Triclinic ZrSOI2 from first principles

ZrSOI2 was modelled from ZrS2I2 (P-1) by replacing 50% of the S by O in an ordered pattern.

The geometry is from HSE06+D3 (VASP, 520 eV cutoff) under symmetry constraints. Values from r2SCAN+D3(BJ) (VASP) and the machine-learned potential SevenNet-l3i5+D3(BJ) follow a separate relaxation.

Computing times, on virtual CPUs of a shared Intel Xeon server
Method | k-points | One run
HSE06+D3 (VASP) | 2×2×2 | 6.6 min on 6 CPUs
r2SCAN+D3(BJ) (VASP) | 4×4×4 | 7.5 min on 2 CPUs
TASK (VASP) | 4×4×4 | 7.3 min on 2 CPUs
PBE0 (VASP) | 3×2×2 | 3.4 min on 12 CPUs
SevenNet-l3i5+D3(BJ) | n/a | under 1 s on 1 CPU
One run is the wall time to compute the 10-atom cell from scratch, at fixed geometry with those k-points, plus any analysis of its bands, orbitals and charges, which differs between methods. Semilocal runs correct the energies, forces and stresses of HSE06+D3 (VASP) for a coarse k-mesh, and a single run's time leaves them out.

Spin-orbit coupling is left out of the properties listed below, though the crystal holds I. The formation energy's elemental references include the I2 molecule and the S8 molecule. HSE06+D3 (VASP): In tests on layered crystals, this functional mostly had a layer's own lattice within 1%, but put the layers 2 to 3% too far apart. The HSE06+D3 k-mesh is coarse, which can put its gap about 0.1 eV off.

{"space_group": "P-1 (No. 2)", "abc_angstrom": [6.954, 6.992, 7.598], "angles": [66.63, 68.8, 61.95], "sites": [["O", "2i", 0.0437, 0.0712, 0.7958], ["S", "2i", 0.7307, 0.1736, 0.1675], ["Zr", "2i", 0.135, 0.135, 0.0001], ["I", "2i", 0.0764, 0.3972, 0.2515], ["I", "2i", 0.4595, 0.7857, 0.2547]]}

At 0 K, SevenNet-l3i5+D3(BJ) finds no imaginary vibration in a supercell of 80 atoms. Its HSE06+D3 energy of mixing from ZrS2I2 and ZrO2I2 in the P-1 structure is −76 meV/atom.

Property | HSE06+D3 | r2SCAN+D3(BJ) | SevenNet-l3i5+D3(BJ)
Band gap (eV) | 2.98 | 2.15 | n/a
Formation energy (eV/atom) | n/a | −1.551 | −1.356
Volume per atom (Å³) | 29.22 | 28.39 | 27.56
Bulk modulus (GPa) | n/a | n/a | 19
Harmonic-mean hole mass (m_e) | n/a | 1.35 | n/a

In HSE06+D3 the gap is indirect; the valence edge is mainly I p and S p.